Relaxed structures: In5Al3As4Sb4

One point defect at a time was put into In5Al3As4Sb4: In vacancy (site 1 of 5); Al-on-In antisite (site 3 of 5). The perfect cell has 64 atoms. Its lattice was held, and the atoms relaxed.

A neutral In vacancy (site 1 of 5) in In5Al3As4Sb4 (R3m), 64-atom cell, relaxed in r2SCAN:
63
Lattice="4.3713 -7.5713 0 4.3713 7.5713 0 0 5.0476 28.5996" pbc="T T T"
As 4.37 0 0.173
As 2.186 3.787 0.192
As 6.557 3.787 0.172
As 4.372 7.572 0.173
Al 4.361 -5.052 0.901
Al 2.186 -1.262 0.857
Al 6.557 -1.249 0.901
Al 4.381 2.519 0.901
As 4.261 -5.111 3.339
As 2.186 -1.262 3.303
As 6.557 -1.136 3.34
As 4.482 2.46 3.339
In 4.417 -2.551 4.062
In 2.186 1.316 4.062
In 4.325 5.02 4.062
Sb 6.557 1.261 6.562
Sb 4.359 -2.517 6.922
Sb 2.186 1.248 6.922
Sb 4.383 5.054 6.922
Al 4.459 0.05 7.707
Al 6.557 3.684 7.706
Al 4.284 7.622 7.707
Al 2.186 3.785 7.756
Sb 4.383 0.007 10.404
Sb 2.186 3.785 10.449
Sb 6.557 3.771 10.403
Sb 4.36 7.578 10.404
In 2.186 -1.263 11.532
In 4.364 -5.052 11.579
In 6.557 -1.253 11.579
In 4.379 2.519 11.579
As 4.37 -5.048 14.22
As 2.186 -1.263 14.186
As 6.557 -1.26 14.22
As 4.372 2.523 14.22
In 4.365 -2.52 15.074
In 2.186 1.254 15.074
In 6.557 1.262 15.086
In 4.378 5.051 15.074
Sb 4.37 -2.523 17.917
Sb 2.186 1.26 17.917
Sb 6.557 1.262 17.926
Sb 4.373 5.048 17.917
In 4.369 -0.001 19.081
In 2.186 3.785 19.075
In 6.557 3.788 19.081
In 4.373 7.57 19.081
Sb 4.371 0 21.891
Sb 2.186 3.786 21.887
Sb 6.557 3.786 21.89
Sb 4.372 7.571 21.891
Al 4.371 2.524 22.793
Al 2.186 6.31 22.794
Al 6.557 6.31 22.796
Al 4.372 10.096 22.793
As 4.373 2.523 25.234
As 2.186 6.312 25.234
As 6.557 6.309 25.236
As 4.37 10.094 25.234
In 4.373 -2.525 26.13
In 2.186 1.263 26.13
In 6.557 1.262 26.15
In 4.37 5.047 26.13

A neutral In vacancy (site 1 of 5) in In5Al3As4Sb4 (R3m), 64-atom cell, relaxed in PBEsol:
63
Lattice="4.3573 -7.547 0 4.3573 7.547 0 0 5.0315 28.4527" pbc="T T T"
As 4.357 0 0.206
As 6.536 3.772 0.205
As 4.357 7.547 0.206
As 2.179 3.774 0.257
Al 4.338 -5.042 0.94
Al 2.179 -1.259 0.874
Al 6.536 -1.235 0.94
Al 4.376 2.505 0.94
As 2.179 -1.258 3.32
As 4.186 -5.13 3.389
As 6.536 -1.061 3.389
As 4.529 2.417 3.389
In 4.426 -2.556 4.021
In 2.179 1.338 4.021
In 4.289 4.991 4.021
Sb 6.536 1.259 6.308
Sb 4.343 -2.506 6.87
Sb 2.179 1.243 6.869
Sb 4.371 5.041 6.87
Al 4.478 0.072 7.607
Al 6.536 3.636 7.606
Al 4.237 7.619 7.607
Al 2.179 3.775 7.703
Sb 4.385 0.018 10.299
Sb 6.536 3.742 10.299
Sb 4.329 7.565 10.299
Sb 2.179 3.775 10.387
In 2.179 -1.257 11.406
In 4.346 -5.036 11.517
In 6.536 -1.243 11.516
In 4.368 2.511 11.517
As 4.355 -5.033 14.145
As 2.179 -1.258 14.064
As 6.536 -1.254 14.145
As 4.36 2.514 14.145
In 4.344 -2.507 14.982
In 2.179 1.241 14.982
In 6.536 1.259 15.009
In 4.371 5.04 14.982
Sb 4.354 -2.515 17.816
Sb 2.179 1.253 17.816
Sb 6.536 1.257 17.837
Sb 4.36 5.032 17.816
In 4.354 -0.003 18.986
In 2.179 3.772 18.974
In 6.536 3.777 18.985
In 4.361 7.544 18.986
Sb 4.357 -0.001 21.785
Sb 2.179 3.773 21.781
Sb 6.536 3.773 21.785
Sb 4.358 7.546 21.785
Al 4.358 2.515 22.691
Al 2.179 6.29 22.692
Al 6.536 6.288 22.69
Al 4.357 10.062 22.691
As 4.362 2.511 25.136
As 2.179 6.295 25.137
As 6.536 6.287 25.132
As 4.352 10.058 25.136
In 4.358 -2.517 26.022
In 2.179 1.257 26.022
In 4.356 5.03 26.022
In 6.536 1.257 26.067

A neutral Al-on-In antisite (site 3 of 5) in In5Al3As4Sb4 (R3m), 64-atom cell, relaxed in r2SCAN:
64
Lattice="4.3713 -7.5713 0 4.3713 7.5713 0 0 5.0476 28.5996" pbc="T T T"
As 4.373 0.001 0.12
As 2.186 3.786 0.124
As 6.557 3.784 0.12
As 4.37 7.572 0.12
Al 4.372 -5.047 0.798
Al 2.186 -1.262 0.801
Al 6.557 -1.262 0.798
Al 4.371 2.524 0.798
As 4.372 -5.047 3.254
As 2.186 -1.261 3.261
As 6.557 -1.262 3.254
As 4.371 2.525 3.254
In 4.374 -2.525 4.126
In 2.186 1.266 4.125
In 6.557 1.262 4.114
In 4.368 5.046 4.126
Sb 4.378 -2.527 6.974
Sb 2.186 1.27 6.973
Sb 6.557 1.262 6.956
Sb 4.364 5.044 6.974
Al 4.373 0.001 7.839
Al 6.557 3.784 7.839
Al 4.37 7.573 7.839
Al 2.186 3.786 7.892
Sb 4.376 0.003 10.501
Sb 6.557 3.78 10.501
Sb 4.366 7.575 10.501
Sb 2.186 3.786 10.576
In 2.186 -1.261 11.602
In 4.351 -5.059 11.655
In 6.557 -1.238 11.655
In 4.392 2.512 11.655
As 2.186 -1.262 14.234
As 6.557 -1.154 14.298
As 4.465 2.47 14.298
As 8.649 2.47 14.298
In 4.37 -2.523 15.097
In 2.186 1.26 15.098
Al 6.557 1.262 15.058
In 4.373 5.049 15.097
Sb 6.557 1.261 17.76
Sb 4.37 -2.523 17.925
Sb 2.186 1.26 17.925
Sb 4.372 5.048 17.925
In 4.405 0.019 19.002
In 6.557 3.746 19.001
In 2.186 3.785 19.041
In 4.337 7.59 19.002
Sb 4.381 0.006 21.828
Sb 6.557 3.773 21.828
Sb 4.361 7.577 21.828
Sb 2.186 3.785 21.86
Al 4.374 2.522 22.735
Al 2.186 6.312 22.735
Al 6.557 6.309 22.697
Al 4.369 10.093 22.735
As 4.373 2.522 25.19
As 2.186 6.311 25.19
As 6.557 6.309 25.161
As 4.37 10.094 25.19
In 4.368 -2.522 26.055
In 2.186 1.258 26.055
In 6.557 1.261 26.063
In 4.375 5.049 26.055

A neutral Al-on-In antisite (site 3 of 5) in In5Al3As4Sb4 (R3m), 64-atom cell, relaxed in PBEsol:
64
Lattice="4.3573 -7.547 0 4.3573 7.547 0 0 5.0315 28.4527" pbc="T T T"
As 4.359 0.001 0.125
As 2.179 3.774 0.13
As 6.536 3.773 0.125
As 4.356 7.548 0.125
Al 4.357 -5.031 0.786
Al 2.179 -1.257 0.788
Al 6.536 -1.258 0.786
Al 4.357 2.516 0.786
As 4.358 -5.03 3.241
As 2.179 -1.257 3.249
As 6.536 -1.258 3.241
As 4.357 2.517 3.241
In 4.36 -2.517 4.102
In 2.179 1.262 4.102
In 6.536 1.259 4.091
In 4.354 5.03 4.102
Sb 4.365 -2.519 6.934
Sb 2.179 1.267 6.934
Sb 6.536 1.259 6.917
Sb 4.35 5.028 6.934
Al 4.359 0.002 7.795
Al 6.536 3.773 7.795
Al 4.356 7.549 7.795
Al 2.179 3.774 7.851
Sb 4.362 0.004 10.449
Sb 6.536 3.769 10.45
Sb 4.352 7.551 10.449
Sb 2.179 3.774 10.525
In 2.179 -1.257 11.544
In 4.337 -5.042 11.596
In 6.536 -1.234 11.596
In 4.377 2.505 11.596
As 2.179 -1.258 14.166
As 6.536 -1.155 14.228
As 4.446 2.464 14.228
As 8.626 2.464 14.228
In 4.356 -2.515 15.021
In 2.179 1.257 15.021
Al 6.536 1.258 14.978
In 4.358 5.032 15.021
Sb 6.536 1.256 17.668
Sb 4.356 -2.516 17.834
Sb 2.179 1.255 17.834
Sb 4.359 5.031 17.834
In 4.392 0.019 18.902
In 6.536 3.732 18.902
In 2.179 3.772 18.942
In 4.323 7.566 18.902
Sb 4.368 0.006 21.712
Sb 2.179 3.773 21.746
Sb 6.536 3.762 21.713
Sb 4.347 7.553 21.712
Al 4.36 2.514 22.614
Al 2.179 6.292 22.615
Al 6.536 6.289 22.574
Al 4.355 10.061 22.615
As 6.536 6.289 25.036
As 4.359 2.514 25.067
As 2.179 6.29 25.067
As 4.356 10.061 25.067
In 4.354 -2.514 25.922
In 2.179 1.253 25.922
In 6.536 1.257 25.932
In 4.361 5.033 25.922
